Ca3Hf3Sn2C2 (P-4m2)

The starting structure is that of Lu3SnC (Pm-3m), with Lu replaced by equal parts of Ca and Hf in one ordered arrangement.

Method
The geometry is from r2SCAN (VASP, 520 eV cutoff) under symmetry constraints. Values from PBEsol (GPAW) and the machine-learned potential PET-OMAD-S follow a separate relaxation.

Computing times, on virtual CPUs of a shared Intel Xeon server
Method | k-points | One run
r2SCAN (VASP) | 7×7×4 | not given
r2SCAN (GPAW) | 7×7×4 | 3.5 min on 8 CPUs
PBEsol (GPAW) | 7×7×4 | 3 min on 4 CPUs
SCAN (VASP) | 7×7×4 | not given
PET-OMAD-S | n/a | under 1 s on 1 CPU
One run is the wall time to compute the 10-atom cell from scratch, at fixed geometry with those k-points, plus any analysis of its bands, orbitals and charges, which differs between methods.

The formation energy's elemental references include diamond-cubic C. The density of states is a broadened average over interpolated bands, and can be 20% or more from the value at the Fermi level itself. A review of the runs doubts the density of states, as the average over energy may be far from the value at the Fermi level itself, and can even change the other way.

Structure
The crystal is tetragonal (P-4m2). Its primitive cell in POSCAR format:
Ca3Hf3Sn2C2
1.0
4.6949 0 0
0 4.6949 0
0 0 9.3739
C Ca Sn Hf
2 3 2 3
Direct
0.5 0.5 0.2332
0.5 0.5 0.7668
0 0.5 0.2544
0.5 0 0.7456
0.5 0.5 0.5
0 0 0
0 0 0.5
0.5 0 0.2338
0.5 0.5 0
0 0.5 0.7662

Properties
Formation energy (eV/atom): r2SCAN gives −0.432, PBEsol gives −0.369, PET-OMAD-S gives −0.401
Bulk modulus (GPa): PET-OMAD-S gives 90
Density of states within 0.4 eV of E_F (states/eV per atom): r2SCAN gives 0.45, PBEsol gives 0.47

Stability
At 0 K, PBEsol finds no imaginary vibration at the zone centre.